Relaxed structures: AcZn2VN4

A uniaxial stress strained AcZn2VN4 along [001]. Positive strain is tensile. Indices refer to the conventional cell of the ordered crystal (I-42m). The atoms and the rest of the lattice relaxed, so that the only stress is the imposed one.

AcZn2VN4 (I-42m), relaxed in r2SCAN+rVV10+SOC:
{"group": "I-42m", "cell": {"a": 5.36, "c": 7.292}, "sites": [["Ac", "2a", 0, 0, 0], ["N", "8i", 0.1924, 0.1924, 0.3517], ["V", "2b", 0, 0, 0.5], ["Zn", "4d", 0, 0.5, 0.25]]}

AcZn2VN4 (I-42m), -2% uniaxial strain along [001], relaxed in r2SCAN:
{"group": "I-42m", "cell": {"a": 5.402, "c": 7.202}, "sites": [["Ac", "2a", 0, 0, 0], ["N", "8i", 0.1914, 0.1914, 0.3503], ["V", "2b", 0, 0, 0.5], ["Zn", "4d", 0, 0.5, 0.25]]}

AcZn2VN4 (I-42m), -2% uniaxial strain along [001], relaxed in PBEsol:
{"group": "I-42m", "cell": {"a": 5.379, "c": 7.105}, "sites": [["Ac", "2a", 0, 0, 0], ["N", "8i", 0.1918, 0.1918, 0.3483], ["V", "2b", 0, 0, 0.5], ["Zn", "4d", 0, 0.5, 0.25]]}

AcZn2VN4 (I-42m), -2% uniaxial strain along [001], relaxed in r2SCAN+rVV10+SOC:
{"group": "I-42m", "cell": {"a": 5.392, "c": 7.147}, "sites": [["Ac", "2a", 0, 0, 0], ["N", "8i", 0.1916, 0.1916, 0.3494], ["V", "2b", 0, 0, 0.5], ["Zn", "4d", 0, 0.5, 0.25]]}

AcZn2VN4 (I-42m), -1% uniaxial strain along [001], relaxed in r2SCAN:
{"group": "I-42m", "cell": {"a": 5.386, "c": 7.275}, "sites": [["Ac", "2a", 0, 0, 0], ["N", "8i", 0.1918, 0.1918, 0.3514], ["V", "2b", 0, 0, 0.5], ["Zn", "4d", 0, 0.5, 0.25]]}

AcZn2VN4 (I-42m), -1% uniaxial strain along [001], relaxed in PBEsol:
{"group": "I-42m", "cell": {"a": 5.364, "c": 7.177}, "sites": [["Ac", "2a", 0, 0, 0], ["N", "8i", 0.1922, 0.1922, 0.3495], ["V", "2b", 0, 0, 0.5], ["Zn", "4d", 0, 0.5, 0.25]]}

AcZn2VN4 (I-42m), -1% uniaxial strain along [001], relaxed in r2SCAN+rVV10+SOC:
{"group": "I-42m", "cell": {"a": 5.376, "c": 7.22}, "sites": [["Ac", "2a", 0, 0, 0], ["N", "8i", 0.192, 0.192, 0.3506], ["V", "2b", 0, 0, 0.5], ["Zn", "4d", 0, 0.5, 0.25]]}

AcZn2VN4 (I-42m), +1% uniaxial strain along [001], relaxed in r2SCAN:
{"group": "I-42m", "cell": {"a": 5.354, "c": 7.422}, "sites": [["Ac", "2a", 0, 0, 0], ["N", "8i", 0.1926, 0.1926, 0.3537], ["V", "2b", 0, 0, 0.5], ["Zn", "4d", 0, 0.5, 0.25]]}

AcZn2VN4 (I-42m), +1% uniaxial strain along [001], relaxed in PBEsol:
{"group": "I-42m", "cell": {"a": 5.332, "c": 7.322}, "sites": [["Ac", "2a", 0, 0, 0], ["N", "8i", 0.193, 0.193, 0.3519], ["V", "2b", 0, 0, 0.5], ["Zn", "4d", 0, 0.5, 0.25]]}

AcZn2VN4 (I-42m), +1% uniaxial strain along [001], relaxed in r2SCAN+rVV10+SOC:
{"group": "I-42m", "cell": {"a": 5.345, "c": 7.366}, "sites": [["Ac", "2a", 0, 0, 0], ["N", "8i", 0.1927, 0.1927, 0.3528], ["V", "2b", 0, 0, 0.5], ["Zn", "4d", 0, 0.5, 0.25]]}

AcZn2VN4 (I-42m), +2% uniaxial strain along [001], relaxed in r2SCAN:
{"group": "I-42m", "cell": {"a": 5.338, "c": 7.496}, "sites": [["Ac", "2a", 0, 0, 0], ["N", "8i", 0.193, 0.193, 0.3548], ["V", "2b", 0, 0, 0.5], ["Zn", "4d", 0, 0.5, 0.25]]}

AcZn2VN4 (I-42m), +2% uniaxial strain along [001], relaxed in PBEsol:
{"group": "I-42m", "cell": {"a": 5.316, "c": 7.395}, "sites": [["Ac", "2a", 0, 0, 0], ["N", "8i", 0.1934, 0.1934, 0.353], ["V", "2b", 0, 0, 0.5], ["Zn", "4d", 0, 0.5, 0.25]]}

AcZn2VN4 (I-42m), +2% uniaxial strain along [001], relaxed in r2SCAN+rVV10+SOC:
{"group": "I-42m", "cell": {"a": 5.329, "c": 7.438}, "sites": [["Ac", "2a", 0, 0, 0], ["N", "8i", 0.1931, 0.1931, 0.3539], ["V", "2b", 0, 0, 0.5], ["Zn", "4d", 0, 0.5, 0.25]]}

AcZn2VN4 (I-42m), +2% uniaxial strain along [001], other dimensions held, relaxed in r2SCAN:
{"group": "I-42m", "cell": {"a": 5.37, "c": 7.496}, "sites": [["Ac", "2a", 0, 0, 0], ["N", "8i", 0.1927, 0.1927, 0.355], ["V", "2b", 0, 0, 0.5], ["Zn", "4d", 0, 0.5, 0.25]]}

AcZn2VN4 (I-42m), +2% uniaxial strain along [001], other dimensions held, relaxed in PBEsol:
{"group": "I-42m", "cell": {"a": 5.347, "c": 7.395}, "sites": [["Ac", "2a", 0, 0, 0], ["N", "8i", 0.1931, 0.1931, 0.3532], ["V", "2b", 0, 0, 0.5], ["Zn", "4d", 0, 0.5, 0.25]]}

AcZn2VN4 (I-42m), +2% uniaxial strain along [001], other dimensions held, relaxed in r2SCAN+rVV10+SOC:
{"group": "I-42m", "cell": {"a": 5.36, "c": 7.438}, "sites": [["Ac", "2a", 0, 0, 0], ["N", "8i", 0.1928, 0.1928, 0.3541], ["V", "2b", 0, 0, 0.5], ["Zn", "4d", 0, 0.5, 0.25]]}
